Relaxed structures: VAl3

Hydrostatic pressure was applied to VAl3. The atoms and the lattice relaxed at each pressure.

VAl3 (I4/mmm), at 3 GPa, relaxed in r2SCAN (our DFT code):
{"group": "I4/mmm", "cell": {"a": 3.717, "c": 8.18}, "sites": [["Al", "2b", 0, 0, 0.5], ["Al", "4d", 0, 0.5, 0.25], ["V", "2a", 0, 0, 0]]}

VAl3 (I4/mmm), at 3 GPa, relaxed in PBEsol (our DFT code):
{"group": "I4/mmm", "cell": {"a": 3.711, "c": 8.183}, "sites": [["Al", "2b", 0, 0, 0.5], ["Al", "4d", 0, 0.5, 0.25], ["V", "2a", 0, 0, 0]]}

VAl3 (I4/mmm), at 3 GPa, relaxed in LDA (VASP):
{"group": "I4/mmm", "cell": {"a": 3.683, "c": 8.134}, "sites": [["Al", "2b", 0, 0, 0.5], ["Al", "4d", 0, 0.5, 0.25], ["V", "2a", 0, 0, 0]]}

VAl3 (I4/mmm), at 6 GPa, relaxed in r2SCAN (our DFT code):
{"group": "I4/mmm", "cell": {"a": 3.693, "c": 8.124}, "sites": [["Al", "2b", 0, 0, 0.5], ["Al", "4d", 0, 0.5, 0.25], ["V", "2a", 0, 0, 0]]}

VAl3 (I4/mmm), at 6 GPa, relaxed in PBEsol (our DFT code):
{"group": "I4/mmm", "cell": {"a": 3.685, "c": 8.125}, "sites": [["Al", "2b", 0, 0, 0.5], ["Al", "4d", 0, 0.5, 0.25], ["V", "2a", 0, 0, 0]]}

VAl3 (I4/mmm), at 6 GPa, relaxed in LDA (VASP):
{"group": "I4/mmm", "cell": {"a": 3.659, "c": 8.078}, "sites": [["Al", "2b", 0, 0, 0.5], ["Al", "4d", 0, 0.5, 0.25], ["V", "2a", 0, 0, 0]]}

VAl3 (I4/mmm), at 12 GPa, relaxed in r2SCAN (our DFT code):
{"group": "I4/mmm", "cell": {"a": 3.649, "c": 8.026}, "sites": [["Al", "2b", 0, 0, 0.5], ["Al", "4d", 0, 0.5, 0.25], ["V", "2a", 0, 0, 0]]}

VAl3 (I4/mmm), at 12 GPa, relaxed in PBEsol (our DFT code):
{"group": "I4/mmm", "cell": {"a": 3.641, "c": 8.023}, "sites": [["Al", "2b", 0, 0, 0.5], ["Al", "4d", 0, 0.5, 0.25], ["V", "2a", 0, 0, 0]]}

VAl3 (I4/mmm), at 12 GPa, relaxed in LDA (VASP):
{"group": "I4/mmm", "cell": {"a": 3.616, "c": 7.98}, "sites": [["Al", "2b", 0, 0, 0.5], ["Al", "4d", 0, 0.5, 0.25], ["V", "2a", 0, 0, 0]]}
